Relaxed structures from a DFT study of interstitial C in GeO2 (P3121)

They can include metastable forms and reference structures, such as a clean host or a free molecule. Learned potentials proposed many of the starting structures, and made any amorphous part.

A periodic cell (1 C, 24 Ge and 48 O atoms), relaxed in HSE06:
73
Lattice="-4.9875 -8.6387 0 -9.9751 0 0 0 0 -11.3487" pbc="T T T"
Ge -8.628 -6.282 -11.346
O -9.335 -4.759 -10.896
O -4.092 -4.646 -10.942
O -6.761 -0.328 -10.888
O -1.699 -0.406 -10.834
O -8.795 -7.432 -10.045
O -13.697 -7.233 -9.952
O -11.283 -3.02 -10.004
O -6.088 -2.864 -10.006
Ge -5.067 -4.204 -9.565
Ge -12.686 -8.575 -9.469
Ge -10.238 -4.302 -9.475
Ge -2.722 -0.024 -9.474
O -7.492 -5.362 -9.034
O -8.725 -1.237 -8.953
O -11.221 -5.622 -8.926
O -3.727 -1.33 -8.95
C -6.327 -5.478 -8.799
O -6.713 -8.308 -8.084
O -11.663 -8.216 -8.108
O -4.091 -3.91 -8.139
O -9.327 -3.802 -8.083
Ge -11.053 -6.684 -7.56
Ge -3.548 -2.369 -7.563
Ge -8.608 -2.31 -7.586
Ge -6.015 -6.845 -7.43
O -6.969 -2.624 -7.088
O -9.416 -6.93 -7.044
O -1.921 -2.577 -7.017
O -4.384 -7.144 -6.91
O -11.905 -6.043 -6.181
O -4.458 -1.755 -6.215
O -9.409 -1.671 -6.178
O -6.894 -6.219 -6.046
Ge -6.101 -1.993 -5.713
Ge -13.517 -6.333 -5.614
Ge -8.575 -6.323 -5.645
Ge -11.041 -1.935 -5.648
O -9.151 -4.759 -5.156
O -4.244 -4.807 -5.167
O -6.715 -0.459 -5.176
O -1.677 -0.399 -5.118
O -8.784 -7.391 -4.284
O -6.243 -3.066 -4.348
O -11.171 -3.029 -4.303
O -13.617 -7.325 -4.193
Ge -5.221 -4.356 -3.794
Ge -10.156 -4.341 -3.796
Ge -7.655 -0.056 -3.767
Ge -2.71 -0.005 -3.771
O -11.192 -5.645 -3.299
O -3.704 -1.353 -3.331
O -6.256 -5.622 -3.21
O -8.716 -1.323 -3.249
O -11.605 -8.293 -2.427
O -6.736 -8.224 -2.381
O -9.175 -3.937 -2.416
O -4.222 -3.915 -2.436
Ge -11.035 -6.726 -1.942
Ge -8.587 -2.396 -1.883
Ge -3.599 -2.376 -1.932
Ge -6.117 -6.693 -1.845
O -9.393 -6.919 -1.425
O -6.942 -2.592 -1.365
O -1.967 -2.606 -1.395
O -4.473 -6.939 -1.34
O -11.897 -6.082 -0.574
O -4.448 -1.617 -0.612
O -6.955 -6.054 -0.451
O -9.449 -1.752 -0.517
Ge -6.075 -1.839 -0.054
Ge -13.531 -6.242 -0.039
Ge -11.099 -1.955 -0.019

A periodic cell (1 C, 24 Ge and 48 O atoms, charge +4), relaxed in DD-RSH-CAM:
73
Lattice="-4.9875 -8.6387 0 -9.9751 0 0 0 0 -11.3487" pbc="T T T"
Ge -6.131 -1.984 -11.325
Ge -3.686 -6.289 -11.152
O -1.81 -0.153 -11.009
O -9.9 -5.193 -10.928
O -6.771 -0.465 -10.842
O -4.335 -4.782 -10.735
C -11.094 -5.41 -10.627
O -13.68 -7.392 -9.857
O -8.697 -7.257 -9.935
O -6.292 -3.019 -9.949
O -11.221 -2.427 -9.93
Ge -7.677 -8.583 -9.533
O -11.547 -5.025 -9.483
Ge -7.684 -0.082 -9.455
Ge -5.333 -4.326 -9.412
O -3.713 -1.233 -9.027
O -8.673 -1.346 -8.867
O -6.301 -5.593 -8.8
Ge -10.943 -3.527 -8.713
O -11.546 -8.362 -8.194
O -6.692 -8.267 -8.164
O -4.225 -3.855 -8.159
O -9.441 -3.801 -7.994
Ge -3.687 -2.31 -7.729
Ge -6.143 -6.763 -7.552
Ge -8.554 -2.379 -7.522
O -1.931 -2.715 -7.305
O -4.544 -6.937 -6.976
O -6.976 -2.74 -6.983
Ge -11.243 -7.639 -6.714
O -9.584 -7.287 -6.61
O -4.434 -1.733 -6.303
O -12.062 -6.255 -6.166
O -9.484 -1.687 -6.231
O -7.02 -6.305 -6.129
Ge -6.021 -2.062 -5.741
Ge -11.082 -2 -5.748
Ge -8.608 -6.339 -5.577
Ge -3.739 -6.26 -5.632
O -6.709 -0.375 -5.495
O -1.886 -0.57 -5.207
O -9.073 -4.767 -5.131
O -4.265 -4.722 -5.127
O -11.243 -3.163 -4.513
O -13.72 -7.376 -4.308
O -6.094 -2.882 -4.264
O -8.736 -7.367 -4.042
Ge -7.678 -0.006 -3.934
Ge -10.113 -4.27 -3.837
Ge -5.158 -4.245 -3.723
Ge -2.557 -0.089 -3.691
O -8.56 -1.336 -3.382
O -10.894 -5.727 -3.343
O -6.161 -5.53 -3.2
O -3.671 -1.222 -3.106
O -11.326 -8.385 -2.913
Ge -10.153 -7.165 -2.835
O -6.501 -8.133 -2.491
O -4.139 -3.852 -2.411
O -9.268 -3.762 -2.448
Ge -8.553 -2.29 -1.93
Ge -6.048 -6.582 -1.848
Ge -3.604 -2.354 -1.79
O -9.38 -7.337 -1.349
O -6.984 -2.597 -1.34
O -1.962 -2.511 -1.311
O -4.45 -6.826 -1.232
O -9.444 -1.546 -0.652
O -7.125 -5.937 -0.628
O -4.499 -1.789 -0.453
Ge -8.653 -6.462 -0.083
O -11.874 -5.989 -0.073
Ge -1.087 -1.645 -0.123

A periodic cell (1 C, 24 Ge and 48 O atoms, charge +3, net moment 1 μB), relaxed in DD-RSH-CAM:
73
Lattice="-4.9875 -8.6387 0 -9.9751 0 0 0 0 -11.3487" pbc="T T T"
O -9.84 -5.285 -11.273
Ge -6.074 -1.969 -11.32
Ge -11.037 -1.88 -11.339
Ge -13.572 -6.281 -11.193
C -10.992 -5.631 -10.872
O -1.707 -0.351 -10.873
O -6.736 -0.473 -10.802
O -4.171 -4.769 -10.676
O -8.633 -7.303 -10.011
O -6.232 -3.054 -9.996
O -11.263 -2.856 -9.952
O -13.652 -7.398 -9.912
O -11.304 -5.549 -9.668
Ge -7.664 -8.632 -9.5
Ge -7.717 -0.113 -9.451
Ge -5.233 -4.302 -9.395
O -3.744 -1.224 -8.969
O -8.762 -1.353 -8.915
O -6.222 -5.584 -8.845
Ge -11.091 -3.971 -8.661
O -11.633 -8.409 -8.14
O -6.726 -8.221 -8.122
O -9.466 -3.893 -8.054
O -4.237 -3.798 -8.077
Ge -6.167 -6.711 -7.558
Ge -8.718 -2.419 -7.576
Ge -3.693 -2.246 -7.608
O -7.115 -2.727 -7.021
O -2.058 -2.464 -7.043
O -4.587 -6.905 -6.929
Ge -11.304 -7.654 -6.687
O -9.646 -7.277 -6.612
O -4.62 -1.625 -6.301
O -7.091 -6.19 -6.189
O -9.524 -1.689 -6.227
O -12.093 -6.248 -6.144
Ge -6.186 -2.041 -5.78
Ge -1.155 -1.876 -5.673
Ge -8.669 -6.29 -5.616
Ge -3.769 -6.208 -5.607
O -6.827 -0.343 -5.46
O -9.184 -4.733 -5.181
O -4.278 -4.656 -5.126
O -1.807 -0.384 -5.113
O -11.21 -2.999 -4.366
O -13.75 -7.291 -4.254
O -6.205 -2.869 -4.298
O -8.748 -7.292 -4.059
Ge -12.706 -8.572 -3.879
Ge -10.114 -4.192 -3.824
Ge -5.198 -4.168 -3.742
Ge -7.548 -8.625 -3.636
O -10.889 -5.644 -3.281
O -8.604 -1.23 -3.267
O -6.152 -5.492 -3.22
O -3.641 -1.174 -3.098
O -11.329 -8.302 -2.91
Ge -10.141 -7.098 -2.831
O -9.12 -3.77 -2.506
O -6.493 -8.075 -2.431
O -4.188 -3.772 -2.428
Ge -5.976 -6.531 -1.867
Ge -8.522 -2.287 -1.889
Ge -3.56 -2.312 -1.794
O -9.222 -7.4 -1.45
O -6.918 -2.533 -1.364
O -4.378 -6.766 -1.28
O -1.934 -2.554 -1.316
O -7.016 -5.925 -0.607
O -9.423 -1.709 -0.545
O -11.843 -6.052 -0.367
O -4.444 -1.746 -0.445
Ge -8.549 -6.505 -0.151

A periodic cell (1 C, 24 Ge and 48 O atoms, charge +1, net moment 1 μB), relaxed in DD-RSH-CAM:
73
Lattice="-4.9875 -8.6387 0 -9.9751 0 0 0 0 -11.3487" pbc="T T T"
O -4.104 -4.761 -10.903
O -9.275 -4.807 -10.814
O -1.721 -0.469 -10.836
O -6.725 -0.396 -10.841
O -11.26 -3.054 -10.058
O -6.042 -2.918 -10.05
O -8.696 -7.388 -10.022
O -13.657 -7.301 -9.988
Ge -4.94 -4.121 -9.588
Ge -12.656 -8.603 -9.465
Ge -10.241 -4.302 -9.479
Ge -2.717 -0.045 -9.514
O -7.391 -5.262 -8.967
O -11.211 -5.591 -8.902
O -3.69 -1.313 -8.915
O -8.674 -1.237 -8.92
C -6.282 -5.432 -8.764
O -6.685 -8.261 -8.166
O -11.66 -8.174 -8.133
O -4.084 -3.857 -8.14
O -9.32 -3.773 -8.128
Ge -11.072 -6.666 -7.571
Ge -8.623 -2.31 -7.579
Ge -3.556 -2.329 -7.529
Ge -6.061 -6.947 -7.31
O -7.016 -2.626 -7.051
O -9.454 -6.869 -7.032
O -1.96 -2.534 -6.979
O -4.426 -7.053 -6.913
O -11.945 -6.069 -6.213
O -4.519 -1.769 -6.238
O -9.457 -1.675 -6.217
O -6.977 -6.201 -6.092
Ge -6.132 -2.011 -5.703
Ge -13.514 -6.324 -5.597
Ge -8.641 -6.316 -5.625
Ge -11.046 -1.935 -5.636
O -6.734 -0.505 -5.155
O -9.176 -4.779 -5.113
O -4.254 -4.842 -5.136
O -1.688 -0.409 -5.125
O -6.211 -3.091 -4.371
O -8.755 -7.406 -4.312
O -11.137 -3.022 -4.314
O -13.606 -7.367 -4.248
Ge -7.684 -8.636 -3.78
Ge -5.209 -4.351 -3.785
Ge -10.161 -4.324 -3.773
Ge -7.649 -0.061 -3.772
O -11.161 -5.625 -3.274
O -3.664 -1.326 -3.314
O -6.215 -5.604 -3.191
O -8.68 -1.313 -3.228
O -11.62 -8.251 -2.46
O -4.223 -3.869 -2.464
O -6.744 -8.175 -2.421
O -9.195 -3.893 -2.42
Ge -11.048 -6.718 -1.952
Ge -3.596 -2.361 -1.95
Ge -6.126 -6.679 -1.856
Ge -8.597 -2.38 -1.885
O -9.441 -6.915 -1.39
O -1.995 -2.591 -1.392
O -4.513 -6.934 -1.328
O -6.983 -2.58 -1.339
O -11.932 -6.125 -0.601
O -4.468 -1.676 -0.629
O -6.987 -6.08 -0.483
O -9.48 -1.768 -0.544
Ge -13.53 -6.326 -0.052
Ge -6.075 -1.867 -0.076
Ge -8.631 -6.299 -0.015
Ge -11.102 -1.982 -0.045

A periodic cell (1 C, 24 Ge and 48 O atoms), relaxed in DD-RSH-CAM:
73
Lattice="-4.9875 -8.6387 0 -9.9751 0 0 0 0 -11.3487" pbc="T T T"
Ge -8.62 -6.299 -11.337
O -9.321 -4.81 -10.855
O -4.103 -4.699 -10.916
O -6.75 -0.369 -10.859
O -1.707 -0.466 -10.808
O -8.718 -7.427 -10.043
O -13.653 -7.258 -9.986
O -11.246 -3.06 -10.044
O -6.037 -2.878 -10.041
Ge -5.056 -4.206 -9.573
Ge -12.664 -8.573 -9.474
Ge -10.216 -4.308 -9.475
Ge -2.698 -0.029 -9.471
O -7.471 -5.32 -9.002
O -11.181 -5.595 -8.887
O -3.691 -1.306 -8.924
O -8.68 -1.21 -8.927
C -6.319 -5.455 -8.781
O -4.091 -3.868 -8.178
O -6.704 -8.278 -8.108
O -11.663 -8.167 -8.137
O -9.326 -3.749 -8.122
Ge -11.066 -6.669 -7.555
Ge -3.562 -2.358 -7.569
Ge -8.621 -2.289 -7.59
Ge -6.041 -6.84 -7.426
O -7.015 -2.597 -7.059
O -9.463 -6.908 -7.003
O -1.969 -2.549 -6.988
O -4.436 -7.117 -6.886
O -4.506 -1.788 -6.254
O -11.954 -6.072 -6.209
O -9.456 -1.681 -6.218
O -6.937 -6.26 -6.065
Ge -6.115 -2.01 -5.715
Ge -11.052 -1.944 -5.654
Ge -13.534 -6.353 -5.614
Ge -8.59 -6.343 -5.637
O -4.249 -4.859 -5.134
O -9.149 -4.807 -5.121
O -6.713 -0.508 -5.143
O -1.678 -0.442 -5.088
O -6.205 -3.095 -4.385
O -8.748 -7.412 -4.3
O -11.123 -3.049 -4.34
O -13.574 -7.352 -4.223
Ge -5.207 -4.358 -3.795
Ge -10.138 -4.339 -3.795
Ge -7.629 -0.055 -3.764
Ge -2.691 -0.003 -3.771
O -11.143 -5.626 -3.266
O -3.663 -1.331 -3.308
O -6.216 -5.599 -3.183
O -8.669 -1.298 -3.217
O -11.595 -8.249 -2.454
O -4.23 -3.865 -2.469
O -6.738 -8.175 -2.409
O -9.178 -3.886 -2.443
Ge -11.035 -6.713 -1.938
Ge -8.596 -2.378 -1.883
Ge -3.61 -2.358 -1.939
Ge -6.124 -6.676 -1.848
O -9.429 -6.906 -1.379
O -2.013 -2.586 -1.37
O -4.51 -6.912 -1.317
O -6.984 -2.565 -1.333
O -4.491 -1.633 -0.654
O -11.937 -6.109 -0.606
O -9.495 -1.775 -0.551
O -6.986 -6.07 -0.485
Ge -6.08 -1.85 -0.058
Ge -13.54 -6.26 -0.043
Ge -11.112 -1.981 -0.023

A periodic cell (24 Ge and 48 O atoms), relaxed in DD-RSH-CAM:
72
Lattice="-4.9875 -8.6387 0 -9.9751 0 0 0 0 -11.3487" pbc="T T T"
O -9.217 -4.786 -10.793
O -4.223 -4.791 -10.786
O -6.716 -0.466 -10.791
O -1.734 -0.46 -10.805
O -13.7 -7.383 -10.031
O -8.715 -7.381 -10.032
O -11.183 -3.035 -10.009
O -6.202 -3.048 -10.014
Ge -10.196 -4.323 -9.458
Ge -5.207 -4.326 -9.458
Ge -7.706 -0.01 -9.464
Ge -2.717 -0.009 -9.47
O -11.205 -5.597 -8.915
O -6.213 -5.603 -8.917
O -8.695 -1.297 -8.916
O -3.704 -1.298 -8.927
O -11.741 -8.171 -8.117
O -6.744 -8.174 -8.128
O -9.231 -3.866 -8.111
O -4.252 -3.859 -8.108
Ge -11.13 -6.667 -7.571
Ge -6.141 -6.67 -7.572
Ge -8.623 -2.359 -7.567
Ge -3.638 -2.352 -7.571
O -9.526 -6.898 -7.017
O -4.538 -6.897 -7.013
O -7.025 -2.595 -6.999
O -2.039 -2.592 -7.004
O -4.534 -1.714 -6.25
O -12.018 -6.052 -6.235
O -7.034 -6.047 -6.243
O -9.518 -1.728 -6.243
Ge -8.635 -6.279 -5.686
Ge -3.648 -6.278 -5.681
Ge -6.132 -1.956 -5.679
Ge -1.145 -1.958 -5.68
O -9.244 -4.775 -5.136
O -4.246 -4.771 -5.128
O -6.747 -0.45 -5.14
O -1.754 -0.453 -5.139
O -13.703 -7.351 -4.34
O -8.706 -7.347 -4.343
O -11.189 -3.015 -4.327
O -6.194 -3.012 -4.325
Ge -12.693 -8.624 -3.793
Ge -7.706 -8.626 -3.794
Ge -10.196 -4.302 -3.785
Ge -5.207 -4.303 -3.782
O -11.205 -5.567 -3.226
O -6.215 -5.573 -3.229
O -8.694 -1.264 -3.23
O -3.711 -1.266 -3.234
O -11.709 -8.156 -2.466
O -6.728 -8.161 -2.459
O -9.203 -3.849 -2.459
O -4.225 -3.847 -2.448
Ge -11.112 -6.654 -1.9
Ge -6.125 -6.659 -1.9
Ge -8.607 -2.344 -1.897
Ge -3.62 -2.342 -1.897
O -9.502 -6.876 -1.358
O -4.516 -6.885 -1.355
O -7.003 -2.574 -1.341
O -2.017 -2.579 -1.34
O -11.998 -6.064 -0.552
O -9.498 -1.742 -0.558
O -4.509 -1.735 -0.557
O -7.008 -6.069 -0.548
Ge -13.605 -6.294 -0.006
Ge -8.619 -6.289 -0.008
Ge -11.103 -1.967 -0.003
Ge -6.113 -1.968 -0.003

A periodic cell (1 C, 24 Ge and 48 O atoms, charge +2), relaxed in HSE06:
73
Lattice="-4.9875 -8.6387 0 -9.9751 0 0 0 0 -11.3487" pbc="T T T"
Ge -8.598 -6.402 -11.334
O -4.041 -4.601 -10.983
O -6.753 -0.239 -10.932
O -9.119 -4.852 -10.754
O -1.661 -0.455 -10.79
O -6.088 -2.773 -10.116
O -8.768 -7.519 -9.991
O -13.736 -7.212 -9.981
O -11.203 -3.074 -10.03
Ge -4.877 -3.895 -9.687
Ge -12.743 -8.578 -9.529
Ge -10.196 -4.367 -9.473
Ge -2.743 -0.169 -9.473
C -6.347 -5.238 -9.105
O -8.735 -1.296 -9.061
O -11.259 -5.634 -8.965
O -3.702 -1.552 -9.01
O -7.181 -5.842 -8.68
O -11.786 -8.233 -8.117
O -9.228 -3.875 -8.101
O -4.248 -3.943 -8.087
O -6.807 -8.519 -8.008
Ge -8.608 -2.317 -7.659
Ge -11.204 -6.69 -7.587
Ge -3.624 -2.414 -7.483
O -6.992 -2.579 -7.081
O -9.581 -6.914 -7.005
O -2.023 -2.734 -6.92
O -4.628 -7.205 -6.793
Ge -6.262 -7.694 -6.608
O -12.109 -5.981 -6.282
O -9.515 -1.607 -6.327
O -4.514 -1.649 -6.223
O -7.088 -6.292 -6.03
Ge -11.046 -2.037 -5.67
Ge -6.165 -1.893 -5.705
Ge -8.787 -6.267 -5.616
Ge -3.691 -6.286 -5.608
O -1.669 -0.313 -5.274
O -4.389 -4.751 -5.204
O -6.793 -0.351 -5.213
O -9.265 -4.678 -5.144
O -8.897 -7.384 -4.268
O -6.277 -2.936 -4.317
O -13.691 -7.248 -4.16
O -11.147 -2.9 -4.196
Ge -12.69 -8.614 -3.772
Ge -7.73 -8.54 -3.752
Ge -5.279 -4.253 -3.783
Ge -10.185 -4.28 -3.708
O -3.552 -1.37 -3.419
O -11.197 -5.613 -3.277
O -8.743 -1.282 -3.3
O -6.316 -5.507 -3.159
O -6.63 -8.154 -2.491
O -4.209 -3.855 -2.468
O -11.631 -8.256 -2.434
O -9.166 -3.901 -2.365
Ge -3.533 -2.346 -1.964
Ge -11.029 -6.708 -1.93
Ge -6.063 -6.622 -1.85
Ge -8.567 -2.333 -1.922
O -6.905 -2.517 -1.456
O -9.379 -6.957 -1.429
O -4.407 -6.841 -1.394
O -1.921 -2.601 -1.391
O -4.409 -1.539 -0.678
O -11.836 -6.042 -0.537
O -9.393 -1.704 -0.528
O -6.909 -6.171 -0.387
Ge -6.065 -1.709 -0.18
Ge -13.48 -6.228 -0.047
Ge -11.024 -1.978 -0.018

A periodic cell (1 C, 24 Ge and 48 O atoms, charge +2), relaxed in DD-RSH-CAM:
73
Lattice="-4.9875 -8.6387 0 -9.9751 0 0 0 0 -11.3487" pbc="T T T"
Ge -8.592 -6.435 -11.32
O -4.02 -4.641 -10.95
O -6.741 -0.287 -10.912
O -9.11 -4.92 -10.71
O -1.647 -0.512 -10.742
O -6.03 -2.795 -10.163
O -11.152 -3.116 -10.08
O -8.708 -7.551 -10.004
O -13.694 -7.237 -10.032
Ge -4.863 -3.912 -9.703
Ge -12.719 -8.573 -9.541
Ge -10.167 -4.372 -9.472
Ge -2.716 -0.183 -9.454
C -6.344 -5.253 -9.12
O -3.666 -1.545 -8.993
O -8.702 -1.256 -9.036
O -11.22 -5.594 -8.912
O -7.145 -5.85 -8.664
O -11.778 -8.18 -8.16
O -4.277 -3.906 -8.112
O -9.214 -3.821 -8.144
O -6.831 -8.504 -7.988
Ge -8.628 -2.285 -7.664
Ge -11.224 -6.67 -7.578
Ge -3.652 -2.408 -7.493
O -7.048 -2.527 -7.05
O -9.647 -6.9 -6.944
O -2.09 -2.71 -6.878
O -4.679 -7.211 -6.739
Ge -6.289 -7.711 -6.597
O -9.583 -1.617 -6.376
O -12.181 -6.011 -6.318
O -4.564 -1.671 -6.263
O -7.139 -6.35 -6.033
Ge -11.075 -2.033 -5.676
Ge -6.181 -1.896 -5.705
Ge -8.805 -6.297 -5.592
Ge -3.718 -6.308 -5.598
O -1.681 -0.327 -5.28
O -4.413 -4.806 -5.165
O -6.785 -0.382 -5.179
O -9.258 -4.728 -5.108
O -6.242 -2.95 -4.35
O -8.867 -7.411 -4.27
O -13.651 -7.267 -4.179
O -11.1 -2.912 -4.233
Ge -12.663 -8.605 -3.766
Ge -7.701 -8.541 -3.769
Ge -5.276 -4.246 -3.78
Ge -10.16 -4.268 -3.71
O -3.482 -1.357 -3.401
O -8.694 -1.252 -3.272
O -11.137 -5.586 -3.236
O -6.298 -5.456 -3.115
O -11.623 -8.207 -2.457
O -6.614 -8.094 -2.546
O -4.212 -3.804 -2.503
O -9.163 -3.841 -2.396
Ge -3.533 -2.329 -1.974
Ge -11.017 -6.694 -1.925
Ge -6.075 -6.601 -1.857
Ge -8.569 -2.305 -1.923
O -9.405 -6.952 -1.385
O -4.442 -6.792 -1.385
O -1.959 -2.575 -1.361
O -6.937 -2.486 -1.431
O -4.44 -1.547 -0.728
O -11.863 -6.071 -0.565
O -9.43 -1.712 -0.563
O -6.937 -6.207 -0.413
Ge -6.058 -1.721 -0.186
Ge -13.482 -6.238 -0.065
Ge -11.026 -1.995 -0.021

A periodic cell (1 C, 24 Ge and 48 O atoms, charge +1, atomic moments summing to 0.8 μB), relaxed in r2SCAN:
73
Lattice="-4.9875 -8.6387 0 -9.9751 0 0 0 0 -11.3487" pbc="T T T"
O -4.116 -4.661 -10.958
O -9.29 -4.706 -10.896
O -1.715 -0.365 -10.894
O -6.745 -0.3 -10.901
O -8.826 -7.378 -10.003
O -11.326 -2.986 -9.983
O -6.136 -2.873 -9.972
O -13.744 -7.244 -9.921
Ge -12.706 -8.605 -9.462
Ge -10.272 -4.299 -9.478
Ge -4.993 -4.124 -9.547
Ge -2.762 -0.042 -9.523
O -11.277 -5.655 -8.979
O -7.463 -5.37 -9.025
O -3.768 -1.366 -8.966
O -8.758 -1.3 -8.984
C -6.307 -5.509 -8.777
O -6.69 -8.358 -8.118
O -11.668 -8.278 -8.073
O -4.076 -3.948 -8.069
O -9.331 -3.876 -8.042
Ge -11.044 -6.707 -7.584
Ge -8.596 -2.35 -7.574
Ge -3.525 -2.353 -7.52
Ge -6.025 -6.954 -7.318
O -9.356 -6.909 -7.107
O -6.923 -2.672 -7.105
O -4.332 -7.09 -6.96
O -1.859 -2.577 -7.047
O -11.84 -6.018 -6.163
O -4.424 -1.703 -6.16
O -9.361 -1.64 -6.151
O -6.893 -6.126 -6.041
Ge -6.104 -1.968 -5.7
Ge -13.48 -6.278 -5.595
Ge -8.619 -6.265 -5.638
Ge -11.02 -1.903 -5.632
O -9.184 -4.671 -5.179
O -4.249 -4.736 -5.202
O -6.738 -0.398 -5.219
O -1.698 -0.321 -5.193
O -8.83 -7.349 -4.269
O -11.233 -2.973 -4.251
O -6.287 -3.026 -4.3
O -13.692 -7.312 -4.192
Ge -7.725 -8.635 -3.785
Ge -10.205 -4.319 -3.773
Ge -5.245 -4.347 -3.784
Ge -7.701 -0.061 -3.78
O -3.741 -1.374 -3.368
O -11.249 -5.666 -3.338
O -6.291 -5.661 -3.253
O -8.769 -1.367 -3.292
O -11.641 -8.337 -2.405
O -6.738 -8.279 -2.368
O -9.198 -3.989 -2.365
O -4.222 -3.963 -2.398
Ge -11.044 -6.746 -1.956
Ge -6.101 -6.719 -1.854
Ge -8.577 -2.417 -1.884
Ge -3.574 -2.394 -1.94
O -9.368 -6.96 -1.464
O -4.424 -6.979 -1.385
O -6.896 -2.629 -1.402
O -1.904 -2.635 -1.444
O -4.383 -1.641 -0.555
O -11.846 -6.064 -0.534
O -9.388 -1.724 -0.478
O -6.914 -6.059 -0.42
Ge -6.063 -1.837 -0.071
Ge -13.51 -6.281 -0.038
Ge -8.628 -6.268 -0.031
Ge -11.074 -1.942 -0.038
